Computed properties of PdNi6Au3Sn2 (P-3m1)

This crystal was built from PdNi6Cu3Sn2 (P-3m1; itself made from Ni2CuSn by substitution) by replacing Cu by Au.

How was it computed?
We optimised the atoms and lattice with plane-wave r2SCAN in VASP, keeping the symmetry. We then ran SOGGA (VASP) on the result. For comparison we relaxed it with PBEsol (VASP) and the machine-learned potential SevenNet-0.

Computing times, on virtual CPUs of a shared Intel Xeon server
Method | k-points | One run
r2SCAN (VASP) | 9×9×3 | not given
r2SCAN (GPAW) | 9×9×3 | 5.8 min on 8 CPUs
PBEsol (VASP) | 9×9×3 | not given
SOGGA (VASP) | 9×9×3 | not given
SevenNet-0 | n/a | under 1 s on 1 CPU
One run is the wall time to compute the 12-atom cell from scratch, at fixed geometry with those k-points, plus any analysis of its bands, orbitals and charges, which differs between methods.

The properties listed below are for a state with no moment on Ni. SOGGA is a GGA for solids, which keeps the gradient expansion to second order. The density of states is a broadened average over interpolated bands, and can be 20% or more from the value at the Fermi level itself.

Where are the atoms?
data_PdNi6Au3Sn2
_symmetry_space_group_name_H-M 'P-3m1'
_symmetry_Int_Tables_number 164
_cell_length_a 4.297
_cell_length_b 4.297
_cell_length_c 10.557
_cell_angle_alpha 90
_cell_angle_beta 90
_cell_angle_gamma 120
loop_
_atom_site_label
_atom_site_fract_x
_atom_site_fract_y
_atom_site_fract_z
Ni1 0 0 0.2494
Ni2 0.6667 0.3333 0.4105
Ni3 0.3333 0.6667 0.0873
Au1 0.6667 0.3333 0.1551
Au2 0 0 0.5
Pd1 0 0 0
Sn1 0.3333 0.6667 0.3322

What does the calculation predict?
Formation energy (eV/atom): r2SCAN gives −0.027, PBEsol gives −0.100, SevenNet-0 gives −0.076
Volume per atom (Å³): r2SCAN gives 14.07, PBEsol gives 13.81, SevenNet-0 gives 14.56
Density of states within 0.4 eV of E_F (states/eV per atom): r2SCAN gives 0.73, PBEsol gives 0.77, SOGGA gives 0.82

It has no band gap in r2SCAN, and the states at the Fermi level are mainly Ni d.

What is known of its stability?
At 0 K, SevenNet-0 finds almost no stiffness against one strain.